Relaxed structures: Ga2AlBi3

In Ga2AlBi3, one Al atom in 4 was replaced by Mg or Tl. All runs used one cell of 24 atoms, in which the atoms and the lattice relaxed.

Ga2AlBi3 (P3m1), relaxed in PBEsol (Quantum ESPRESSO):
{"group": "P3m1", "cell": {"a": 4.488, "c": 10.958}, "sites": [["Al", "1c", "2/3", "1/3", 0.5838], ["Bi", "1a", 0, 0, 0.9996], ["Bi", "1b", "1/3", "2/3", 0.6671], ["Bi", "1c", "2/3", "1/3", 0.3323], ["Ga", "1a", 0, 0, 0.2495], ["Ga", "1b", "1/3", "2/3", 0.9177]]}

Mg substituting for Al in Ga2AlBi3 (P3m1), 1 in 4, relaxed in PBEsol (Quantum ESPRESSO):
{"group": "P3m1", "cell": {"a": 8.975, "c": 11.029}, "sites": [["Al", "3d", 0.5035, 0.0069, 0.588], ["Bi", "1a", 0, 0, 0.3212], ["Bi", "1b", "1/3", "2/3", 0.6608], ["Bi", "1c", "2/3", "1/3", 0.0081], ["Bi", "3d", 0.0018, 0.5009, 0.3356], ["Bi", "3d", 0.1682, 0.3365, 0.9974], ["Bi", "3d", 0.3341, 0.1671, 0.6713], ["Ga", "1b", "1/3", "2/3", 0.9087], ["Ga", "1c", "2/3", "1/3", 0.2558], ["Ga", "3d", 0.1672, 0.3344, 0.2459], ["Ga", "3d", 0.3373, 0.1686, 0.9179], ["Mg", "1a", 0, 0, 0.5768]]}

Tl substituting for Al in Ga2AlBi3 (P3m1), 1 in 4, relaxed in PBEsol (Quantum ESPRESSO):
{"group": "P3m1", "cell": {"a": 9.028, "c": 11.051}, "sites": [["Al", "3d", 0.0007, 0.5004, 0.583], ["Bi", "1a", 0, 0, 0.3172], ["Bi", "1b", "1/3", "2/3", 0.6651], ["Bi", "1c", "2/3", "1/3", 0.006], ["Bi", "3d", 0.0004, 0.5002, 0.3328], ["Bi", "3d", 0.1679, 0.3358, 0.9976], ["Bi", "3d", 0.3494, 0.1747, 0.6732], ["Ga", "1b", "1/3", "2/3", 0.9133], ["Ga", "1c", "2/3", "1/3", 0.2532], ["Ga", "3d", 0.1684, 0.3367, 0.2463], ["Ga", "3d", 0.3357, 0.1678, 0.9213], ["Tl", "1a", 0, 0, 0.5824]]}
